Relaxed structures: La2Si3O9

In La2Si3O9, one Si atom in 6 was replaced by B, Al or Ga. All runs used one cell of 28 atoms, in which the atoms and the lattice relaxed.

B substituting for Si in La2Si3O9 (P63/m), 1 in 6, spin-polarized, relaxed in LDA (VASP):
28
Lattice="6.7015 0.1167 0 -3.2493 5.5993 0 0 0 9.8377" pbc="T T T"
La 3.39 1.959 0.353
O -1.044 2.417 1.098
O 1.814 3.679 1.104
O -0.7 5.351 1.106
O 5.093 0.437 2.459
O 0.933 1.22 2.459
Si -0.628 1.667 2.459
Si 2.245 4.436 2.459
O 3.907 4.35 2.459
Si -1.581 5.342 2.459
O -1.044 2.417 3.821
O 1.814 3.679 3.815
O -0.7 5.351 3.813
La 3.39 1.959 4.566
La 0.02 3.769 5.383
O 4.199 0.332 6.047
O 1.614 2.003 6.036
O 4.421 3.353 6.221
Si 5.115 0.341 7.378
Si 1.194 1.211 7.378
O -0.459 1.42 7.378
B 4.08 4.132 7.378
O 2.687 4.526 7.378
O -1.679 5.214 7.378
O 4.421 3.353 8.536
O 4.199 0.332 8.71
O 1.614 2.003 8.721
La 0.02 3.769 9.373

Al substituting for Si in La2Si3O9 (P63/m), 1 in 6, spin-polarized, relaxed in LDA (VASP):
28
Lattice="6.5771 -0.0766 0 -3.3551 5.8375 0 0 0 10.0695" pbc="T T T"
La 3.27 1.921 0.44
O -0.975 2.405 1.168
O 1.687 3.684 1.158
O -0.752 5.47 1.157
O 5.129 0.189 2.517
O 1.044 1.155 2.517
Si -0.53 1.645 2.517
O 3.779 4.27 2.517
Si 2.124 4.43 2.517
Si -1.611 5.478 2.517
O -0.975 2.405 3.867
O 1.687 3.684 3.876
O -0.752 5.47 3.878
La 3.27 1.921 4.595
La -0.037 3.891 5.481
O 4.29 3.308 6.099
O 3.955 0.353 6.185
O 1.537 2.094 6.201
Si 4.811 0.278 7.552
Si 1.108 1.31 7.552
O -0.548 1.452 7.552
Al 3.698 4.054 7.552
O 2.009 4.564 7.552
O -1.856 5.576 7.552
O 3.955 0.353 8.92
O 1.537 2.094 8.903
O 4.29 3.308 9.005
La -0.037 3.891 9.623

Ga substituting for Si in La2Si3O9 (P63/m), 1 in 6, spin-polarized, relaxed in LDA (VASP):
28
Lattice="6.5612 -0.0833 0 -3.3528 5.8649 0 0 0 10.1094" pbc="T T T"
La 3.257 1.926 0.459
O -0.965 2.41 1.179
O 1.684 3.701 1.17
O -0.74 5.498 1.168
O 5.132 0.181 2.527
O 1.058 1.159 2.527
Si -0.519 1.65 2.527
O 3.778 4.289 2.527
Si 2.123 4.449 2.527
Si -1.6 5.504 2.527
O -0.965 2.41 3.876
O 1.684 3.701 3.885
O -0.74 5.498 3.886
La 3.257 1.926 4.596
La -0.03 3.924 5.501
O 4.288 3.321 6.06
O 3.929 0.373 6.203
O 1.529 2.107 6.231
Si 4.763 0.278 7.582
Si 1.111 1.31 7.582
O -0.545 1.408 7.582
Ga 3.639 4.032 7.582
O 1.875 4.554 7.582
O -1.802 5.612 7.582
O 1.529 2.107 8.933
O 3.929 0.373 8.961
O 4.288 3.321 9.104
La -0.03 3.924 9.664
